Monoclinic NaCo2TlO4 from first principles

The starting structure is that of NaNiO2 (P-1), with Ni replaced by Co, and the Na on one of its sites replaced by Tl.

VASP relaxed the atoms and the lattice in PBE+U, with PBE PAW potentials (O, Na_pv, Co, Tl_d), a 520 eV cutoff, Gaussian smearing of 0.05 eV, U = 3.32 eV on Co d and 8×5×2 k-points along the computed cell's own vectors. r2SCAN was run once at that geometry, with no U, from the same starting spins. The spins are collinear and spin–orbit coupling is left out, so no moment has an orbital part. An atom's moment is the part within a sphere round it, so the atoms' moments needn't add up to the cell's. In a test, such moments on V to Ni lay typically 0.2 to 0.4 μB from measured ordered moments. In a test, a search of spin orders like the one below ended with antiparallel spins for three in four known antiferromagnets, and with parallel ones for seven in eight ferromagnets.

Computing times, on virtual CPUs of a shared Intel Xeon server
Method | k-points | Work | Runs | Total CPU time
PBE+U (VASP) | 8×5×2 | 1 cell of 16 atoms, relaxed | 61 | 54 h
r2SCAN (VASP) | 8×5×2 | 1 cell of 16 atoms, fixed geometry | 1 | 7.3 h
A total includes any relaxation, mostly from another method's geometry, and further runs for band edges, spin states, other properties or references, whose cells and meshes can differ.

In a metal, r2SCAN tends to overstate moments. The PBE+U formation energy is against the pure elements, each relaxed by the same method but with no U on Co. It includes the fitted corrections of Wang et al. (2021) that the Materials Project uses: −0.687 eV for each O and −1.638 eV for each Co. In a test on known compounds, such values lay typically 0.05 eV per atom from measured enthalpies, and over 0.18 in one case of ten. It doesn't show whether the crystal is stable against other compounds.

The crystal is monoclinic (C2/m). Its 16-atom cell in fractional coordinates:
a, b, c = 3.148, 5.455, 11.288 Å; α, β, γ = 104.07°, 98.01°, 90°
O 0.3012 0.6496 0.6024
O 0.8054 0.1259 0.6108
O 0.6988 0.3504 0.3976
O 0.1946 0.8741 0.3892
O 0.5526 0.2053 0.1052
O 0.0544 0.7177 0.1089
O 0.4474 0.7947 0.8948
O 0.9456 0.2823 0.8911
Na 0.8743 0.541 0.7487
Na 0.1257 0.459 0.2513
Co 0.2506 0.259 0.5012
Co 0.5 0.5 0
Co 0.7494 0.741 0.4988
Co 0 0 0
Tl 0.3752 0.0325 0.7505
Tl 0.6248 0.9675 0.2495

Spin moments in μB, in the same order of atoms:
PBE+U: 0.12 0.08 0.12 0.08 0.13 0.09 0.13 0.09 0.00 0.00 2.70 2.70 2.70 2.71 0.02 0.02
r2SCAN: 0.16 0.11 0.16 0.11 0.20 0.12 0.20 0.12 0.00 0.00 2.69 2.64 2.69 2.76 0.00 0.00

Net spin moment of the 16-atom cell: PBE+U gives 11.98 μB, r2SCAN gives 12.19 μB
Formation energy: PBE+U gives −1.237 eV/atom
Volume: PBE+U gives 11.63 Å³ per atom

In PBE+U the state given has parallel spins, and no gap or one of under 0.1 eV. Its spins started with sizes of 4 μB on Co. The crystal was first relaxed from a start with parallel spins, and two other patterns of signs were then tried at that geometry. The first state is the one given. The nearest other had antiparallel spins that cancel, and lay 17 meV per atom of Co above it. An order that wasn't tried may lie lower. The same was done from low starting moments on Co, which ended 11 meV per atom higher, with up to 0.1 μB on Co. The relaxation kept the symmetry of the atoms and their starting spins. Any distortions of under 0.02 Å were then averaged out. The crystal started in the space group P-1 and ended in C2/m.